Relaxed structures: MgLa2Pt3Zn4

One point defect at a time was put into MgLa2Pt3Zn4: La-on-Zn antisite (site 2 of 3); Zn interstitial. The perfect cell has 30 atoms. Its lattice was held, and the atoms relaxed.

MgLa2Pt3Zn4 (P-4m2), relaxed in r2SCAN:
{"group": "P-4m2", "cell": {"a": 4.087, "c": 11.801}, "sites": [["La", "2g", 0, 0.5, 0.7359], ["Mg", "1a", 0, 0, 0], ["Pt", "1b", 0.5, 0.5, 0], ["Pt", "2g", 0, 0.5, 0.362], ["Zn", "1c", 0.5, 0.5, 0.5], ["Zn", "1d", 0, 0, 0.5], ["Zn", "2g", 0, 0.5, 0.141]]}

MgLa2Pt3Zn4 (P-4m2), relaxed in PBEsol:
{"group": "P-4m2", "cell": {"a": 4.038, "c": 11.793}, "sites": [["La", "2g", 0, 0.5, 0.7344], ["Mg", "1a", 0, 0, 0], ["Pt", "1b", 0.5, 0.5, 0], ["Pt", "2g", 0, 0.5, 0.3601], ["Zn", "1c", 0.5, 0.5, 0.5], ["Zn", "1d", 0, 0, 0.5], ["Zn", "2g", 0, 0.5, 0.1419]]}

A neutral La-on-Zn antisite (site 2 of 3) in MgLa2Pt3Zn4 (P-4m2), 30-atom cell, relaxed in r2SCAN:
{"group": "C222", "cell": {"a": 5.78, "b": 17.339, "c": 11.801}, "sites": [["La", "2d", 0, 0, 0.5], ["La", "4k", 0.25, 0.25, 0.7418], ["La", "8l", 0.2481, 0.4145, 0.2503], ["Mg", "2a", 0, 0, 0], ["Mg", "4g", 0, 0.3332, 0], ["Pt", "2b", 0, 0.5, 0], ["Pt", "4g", 0, 0.167, 0], ["Pt", "4k", 0.25, 0.25, 0.3538], ["Pt", "8l", 0.234, 0.4107, 0.6474], ["Zn", "2c", 0, 0.5, 0.5], ["Zn", "4h", 0, 0.1776, 0.5], ["Zn", "4h", 0, 0.3336, 0.5], ["Zn", "4k", 0.25, 0.25, 0.1375], ["Zn", "8l", 0.2469, 0.0828, 0.8631]]}

A neutral La-on-Zn antisite (site 2 of 3) in MgLa2Pt3Zn4 (P-4m2), 30-atom cell, relaxed in PBEsol:
{"group": "C222", "cell": {"a": 5.71, "b": 17.131, "c": 11.793}, "sites": [["La", "2d", 0, 0, 0.5], ["La", "4k", 0.25, 0.25, 0.7415], ["La", "8l", 0.2492, 0.4145, 0.2521], ["Mg", "2a", 0, 0, 0], ["Mg", "4g", 0, 0.3335, 0], ["Pt", "2b", 0, 0.5, 0], ["Pt", "4g", 0, 0.1667, 0], ["Pt", "4k", 0.25, 0.25, 0.352], ["Pt", "8l", 0.2344, 0.4107, 0.6481], ["Zn", "2c", 0, 0.5, 0.5], ["Zn", "4h", 0, 0.1775, 0.5], ["Zn", "4h", 0, 0.3334, 0.5], ["Zn", "4k", 0.25, 0.25, 0.1379], ["Zn", "8l", 0.2475, 0.0825, 0.8619]]}

A neutral Zn interstitial in MgLa2Pt3Zn4 (P-4m2), 30-atom cell, relaxed in r2SCAN:
31
Lattice="4.0868 4.0868 0 -4.0868 8.1736 0 0 0 11.8006" pbc="T T T"
Pt -2.043 6.13 0.094
Mg 0 8.174 0.071
Zn 0 2.043 0.919
Zn 2.043 4.087 1.635
Zn -1.935 3.971 1.683
Zn -2.152 8.289 1.683
La -0.046 6.138 3.087
La 0.046 10.209 3.087
La 0 2.043 3.675
Pt 2.043 4.087 4.275
Pt -2.007 8.172 4.285
Pt 2.007 8.176 4.285
Zn -2.043 6.13 5.876
Zn 0 8.174 5.896
Zn -0.003 4.175 5.956
Zn 1.94 6.111 5.959
Zn -1.94 10.236 5.959
Zn 0.003 12.172 5.956
Pt 0 2.043 7.469
Pt -0.073 6.176 7.54
Pt 0.073 10.171 7.54
La -2.002 4.009 8.644
La -2.084 8.251 8.644
La 2.043 4.087 8.716
Zn -0.151 6.266 10.047
Zn 0.151 10.081 10.047
Zn 0 2.043 10.105
Pt 1.89 6.187 11.619
Pt -1.89 10.16 11.619
Mg -0.016 4.358 11.679
Mg 0.016 11.989 11.679

A neutral Zn interstitial in MgLa2Pt3Zn4 (P-4m2), 30-atom cell, relaxed in PBEsol:
31
Lattice="4.0378 4.0378 0 -4.0378 8.0756 0 0 0 11.7934" pbc="T T T"
Pt -2.019 6.057 0.125
Mg 0 8.076 0.097
Zn 0 2.019 0.98
Zn 2.019 4.038 1.644
Zn -1.888 3.904 1.688
Zn -2.15 8.209 1.688
La -0.049 6.061 3.085
La 0.049 10.09 3.085
La 0 2.019 3.709
Pt 2.019 4.038 4.259
Pt -1.972 8.071 4.257
Pt 1.972 8.08 4.257
Zn -0.014 4.132 5.948
Zn -2.019 6.057 5.867
Zn 0 8.076 5.898
Zn 0.014 12.019 5.948
Zn 1.905 6.043 5.953
Zn -1.905 10.108 5.953
Pt 0 2.019 7.468
Pt -0.081 6.1 7.565
Pt 0.081 10.051 7.565
La 2.054 7.99 8.624
La -2.054 8.161 8.624
La 2.019 4.038 8.685
Zn 0 2.019 10.077
Zn -0.173 6.201 10.05
Zn 0.173 9.95 10.05
Mg -0.005 4.276 11.642
Pt 1.886 6.108 11.588
Pt -1.886 10.043 11.588
Mg 0.005 11.875 11.642
